Relaxed structures: Pt2Sn

In Pt2Sn, one Pt atom in 16 was replaced by Ni, Cu or Pd. All runs used one cell of 24 atoms, in which the atoms and the lattice relaxed.

Ni substituting for Pt in Pt2Sn (I4/mmm), 1 in 16, relaxed in r2SCAN:
{"group": "I-4m2", "cell": {"a": 7.875, "c": 14.772}, "sites": [["Ni", "2a", 0, 0, 0], ["Pt", "2b", 0, 0, 0.5], ["Pt", "2c", 0, 0.5, 0.25], ["Pt", "2d", 0, 0.5, 0.75], ["Pt", "4e", 0, 0, 0.253], ["Pt", "4f", 0, 0.5, 0.5028], ["Pt", "8g", 0.2435, 0.2435, 0], ["Pt", "8h", 0.2494, 0.2506, 0.25], ["Sn", "8i", 0, 0.2431, 0.8745], ["Sn", "8i", 0, 0.2525, 0.377]]}

Ni substituting for Pt in Pt2Sn (I4/mmm), 1 in 16, relaxed in PBEsol:
{"group": "I-4m2", "cell": {"a": 7.807, "c": 14.83}, "sites": [["Ni", "2a", 0, 0, 0], ["Pt", "2b", 0, 0, 0.5], ["Pt", "2c", 0, 0.5, 0.25], ["Pt", "2d", 0, 0.5, 0.75], ["Pt", "4e", 0, 0, 0.2537], ["Pt", "4f", 0, 0.5, 0.5034], ["Pt", "8g", 0.2435, 0.2435, 0], ["Pt", "8h", 0.2493, 0.2507, 0.25], ["Sn", "8i", 0, 0.2423, 0.8744], ["Sn", "8i", 0, 0.253, 0.3771]]}

Cu substituting for Pt in Pt2Sn (I4/mmm), 1 in 16, relaxed in r2SCAN:
{"group": "I-4m2", "cell": {"a": 7.88, "c": 14.832}, "sites": [["Cu", "2a", 0, 0, 0], ["Pt", "2b", 0, 0, 0.5], ["Pt", "2c", 0, 0.5, 0.25], ["Pt", "2d", 0, 0.5, 0.75], ["Pt", "4e", 0, 0, 0.2512], ["Pt", "4f", 0, 0.5, 0.5016], ["Pt", "8g", 0.2425, 0.2425, 0], ["Pt", "8h", 0.2486, 0.2514, 0.25], ["Sn", "8i", 0, 0.2497, 0.8731], ["Sn", "8i", 0, 0.2516, 0.3769]]}

Cu substituting for Pt in Pt2Sn (I4/mmm), 1 in 16, relaxed in PBEsol:
{"group": "I-4m2", "cell": {"a": 7.807, "c": 14.906}, "sites": [["Cu", "2a", 0, 0, 0], ["Pt", "2b", 0, 0, 0.5], ["Pt", "2c", 0, 0.5, 0.25], ["Pt", "2d", 0, 0.5, 0.75], ["Pt", "4e", 0, 0, 0.2517], ["Pt", "4f", 0, 0.5, 0.5018], ["Pt", "8g", 0.2426, 0.2426, 0], ["Pt", "8h", 0.2487, 0.2513, 0.25], ["Sn", "8i", 0, 0.2491, 0.8731], ["Sn", "8i", 0, 0.2519, 0.3769]]}

Pd substituting for Pt in Pt2Sn (I4/mmm), 1 in 16, relaxed in r2SCAN:
{"group": "I-4m2", "cell": {"a": 7.921, "c": 14.741}, "sites": [["Pd", "2a", 0, 0, 0], ["Pt", "2b", 0, 0, 0.5], ["Pt", "2c", 0, 0.5, 0.25], ["Pt", "2d", 0, 0.5, 0.75], ["Pt", "4e", 0, 0, 0.2486], ["Pt", "4f", 0, 0.5, 0.0009], ["Pt", "8g", 0.2498, 0.2498, 0.5], ["Pt", "8h", 0.2497, 0.2503, 0.75], ["Sn", "8i", 0, 0.2494, 0.3746], ["Sn", "8i", 0, 0.2512, 0.8755]]}

Pd substituting for Pt in Pt2Sn (I4/mmm), 1 in 16, relaxed in PBEsol:
{"group": "I-4m2", "cell": {"a": 7.852, "c": 14.797}, "sites": [["Pd", "2a", 0, 0, 0], ["Pt", "2b", 0, 0, 0.5], ["Pt", "2c", 0, 0.5, 0.25], ["Pt", "2d", 0, 0.5, 0.75], ["Pt", "4e", 0, 0, 0.2489], ["Pt", "4f", 0, 0.5, 0.0008], ["Pt", "8g", 0.2498, 0.2498, 0.5], ["Pt", "8h", 0.2497, 0.2503, 0.75], ["Sn", "8i", 0, 0.2495, 0.3746], ["Sn", "8i", 0, 0.2507, 0.8755]]}
